Hf3NbS8 (P-4m2)

This crystal was derived from Hf3ZrO8 (P-4m2; itself made from HfO2 by substitution) by replacing O by S, then replacing Zr by Nb.

VASP relaxed the cell in PBE, with PBE PAW potentials (S, Nb_sv, Hf_pv), a 450 eV cutoff, Gaussian smearing of 0.1 eV. A copy was also relaxed with the machine-learned potential SevenNet-l3i5.

Computing times, on virtual CPUs of a shared server
Method | k-points | One run
PBE (VASP) | 8×8×3 | 6.2 min on 1 CPU
SevenNet-l3i5 | n/a | under 1 s on 1 CPU
One run is the wall time to compute the 12-atom cell from scratch, at fixed geometry with those k-points, plus any analysis of its bands, orbitals and charges, which differs between methods.

A machine-learned potential finds that this structure, once disturbed, distorts and gains at least 201 meV per atom. The density of states is a broadened average over interpolated bands, and can be 20% or more from the value at the Fermi level itself. The orbitals' densities at the program's own Fermi level add up to more than the PBE density of states. Two such values in three are over 10% too low, and some by half. The formation energy's elemental references include the S8 molecule.

data_Hf3NbS8
_symmetry_space_group_name_H-M 'P-4m2'
_symmetry_Int_Tables_number 115
_cell_length_a 4.349
_cell_length_b 4.349
_cell_length_c 12.67
_cell_angle_alpha 90
_cell_angle_beta 90
_cell_angle_gamma 90
loop_
_atom_site_label
_atom_site_fract_x
_atom_site_fract_y
_atom_site_fract_z
S1 0 0.5 0.0958
S2 0.5 0 0.1442
S3 0.5 0 0.3987
S4 0 0.5 0.348
Nb1 0.5 0.5 0
Hf1 0 0 0.2474
Hf2 0.5 0.5 0.5

At 0 K, SevenNet-l3i5 finds it unstable, with imaginary vibration at the zone centre (down to 42i cm⁻¹).

Formation energy (eV/atom): PBE gives −1.110, SevenNet-l3i5 gives −1.141
Volume per atom (Å³): PBE gives 19.97, SevenNet-l3i5 gives 20.42
Density of states within 0.4 eV of E_F (states/eV per atom): PBE gives 0.31

It has no band gap in PBE, and the states at the Fermi level are mainly Nb d.